Relaxed structures: GeP

Films of GeP with (110) faces were cut to different thicknesses. Each has the bulk's composition, and bare surfaces. The in-plane lattice was held at the bulk's, and all atoms relaxed.

GeP (I4mm), relaxed in r2SCAN+D3(BJ) (our DFT code):
{"group": "I4mm", "cell": {"a": 3.516, "c": 5.676}, "sites": [["Ge", "2a", 0, 0, 0.9992], ["P", "2a", 0, 0, 0.4173]]}

The (110) surface of GeP (I4mm), 5.0 Å film, relaxed in r2SCAN (our DFT code):
4
Lattice="3.7997 -0.0193 0 -0.4911 3.7679 0 0 0 15.4905" pbc="T T F"
P -0.133 3.452 6.343
Ge 1.654 1.874 6.755
Ge 0 0 8.735
P 2.013 1.558 9.148

The (110) surface of GeP (I4mm), 5.0 Å film, relaxed in PBEsol (GPAW):
4
Lattice="3.7669 0.0008 0 -0.4671 3.7379 0 0 0 15.4905" pbc="T T F"
P -0.131 3.441 6.322
Ge 1.667 1.854 6.768
Ge -0.45 3.722 8.723
P 1.986 1.573 9.169

The (110) surface of GeP (I4mm), 5.0 Å film, relaxed in r2SCAN+D3(BJ) (our DFT code):
4
Lattice="3.7731 -0.0142 0 -0.4828 3.7421 0 0 0 15.4905" pbc="T T F"
P -0.131 3.432 6.339
Ge 1.649 1.86 6.756
Ge -0.479 3.738 8.735
P 1.996 1.554 9.152

The (110) surface of GeP (I4mm), 7.5 Å film, relaxed in r2SCAN (our DFT code):
6
Lattice="3.7997 -0.0193 0 -0.4911 3.7679 0 0 0 17.981" pbc="T T F"
P -0.126 3.446 6.471
Ge 1.64 1.887 6.577
P 2.018 1.554 8.991
Ge -0.482 3.76 8.991
Ge 1.64 1.887 11.404
P -0.126 3.446 11.51

The (110) surface of GeP (I4mm), 7.5 Å film, relaxed in PBEsol (GPAW):
6
Lattice="3.7669 0.0008 0 -0.4671 3.7379 0 0 0 17.981" pbc="T T F"
P -0.13 3.44 6.468
Ge 1.651 1.868 6.578
P 2.001 1.559 8.991
Ge -0.434 3.709 8.991
Ge 1.651 1.868 11.403
P -0.13 3.44 11.513

The (110) surface of GeP (I4mm), 7.5 Å film, relaxed in r2SCAN+D3(BJ) (our DFT code):
6
Lattice="3.7731 -0.0142 0 -0.4828 3.7421 0 0 0 17.981" pbc="T T F"
P -0.127 3.428 6.469
Ge 1.634 1.873 6.581
P 2.004 1.547 8.991
Ge -0.467 3.728 8.991
Ge 1.634 1.873 11.4
P -0.127 3.428 11.512

The (110) surface of GeP (I4mm), 10.0 Å film, relaxed in r2SCAN (our DFT code):
8
Lattice="3.7997 -0.0193 0 -0.4911 3.7679 0 0 0 20.4715" pbc="T T F"
P -0.14 3.458 6.517
Ge 1.656 1.873 6.609
Ge 0 0 8.919
P 2.018 1.553 8.976
P -0.127 3.447 11.496
Ge 1.654 1.874 11.553
Ge -0.49 3.766 13.863
P 2.006 1.564 13.954

The (110) surface of GeP (I4mm), 10.0 Å film, relaxed in PBEsol (GPAW):
8
Lattice="3.7669 0.0008 0 -0.4671 3.7379 0 0 0 20.4715" pbc="T T F"
P -0.141 3.45 6.502
Ge 1.667 1.854 6.618
Ge -0.449 3.722 8.919
P 1.996 1.564 8.993
P -0.121 3.433 11.479
Ge 1.668 1.854 11.553
Ge -0.45 3.723 13.854
P 1.976 1.581 13.97

The (110) surface of GeP (I4mm), 10.0 Å film, relaxed in r2SCAN+D3(BJ) (our DFT code):
8
Lattice="3.7731 -0.0142 0 -0.4828 3.7421 0 0 0 20.4715" pbc="T T F"
P -0.139 3.438 6.522
Ge 1.65 1.86 6.622
Ge -0.479 3.739 8.926
P 2.003 1.548 8.987
Ge 1.649 1.86 11.546
P -0.125 3.426 11.485
Ge -0.478 3.738 13.849
P 1.989 1.56 13.949

The (110) surface of GeP (I4mm), 12.5 Å film, relaxed in r2SCAN (our DFT code):
10
Lattice="3.7997 -0.0193 0 -0.4911 3.7679 0 0 0 22.962" pbc="T T F"
P -0.136 3.454 6.459
Ge 1.643 1.884 6.602
Ge -0.485 3.762 8.912
P 2.014 1.556 8.986
Ge 1.652 1.876 11.481
P -0.12 3.441 11.481
P 2.014 1.556 13.976
Ge -0.485 3.762 14.05
Ge 1.643 1.884 16.36
P -0.136 3.454 16.503

The (110) surface of GeP (I4mm), 12.5 Å film, relaxed in PBEsol (GPAW):
10
Lattice="3.7669 0.0008 0 -0.4671 3.7379 0 0 0 22.962" pbc="T T F"
P -0.137 3.447 6.453
Ge 1.655 1.865 6.605
Ge -0.443 3.717 8.917
P 1.993 1.567 8.992
Ge 1.664 1.857 11.481
P -0.119 3.43 11.481
P 1.993 1.567 13.97
Ge -0.443 3.717 14.045
Ge 1.655 1.865 16.357
P -0.137 3.447 16.509

The (110) surface of GeP (I4mm), 12.5 Å film, relaxed in r2SCAN+D3(BJ) (our DFT code):
10
Lattice="3.7731 -0.0142 0 -0.4828 3.7421 0 0 0 22.962" pbc="T T F"
P -0.134 3.434 6.471
Ge 1.639 1.869 6.615
Ge -0.473 3.734 8.925
P 1.999 1.552 8.996
Ge 1.646 1.863 11.481
P -0.12 3.422 11.481
P 1.999 1.552 13.966
Ge -0.473 3.734 14.037
Ge 1.639 1.869 16.347
P -0.134 3.434 16.491
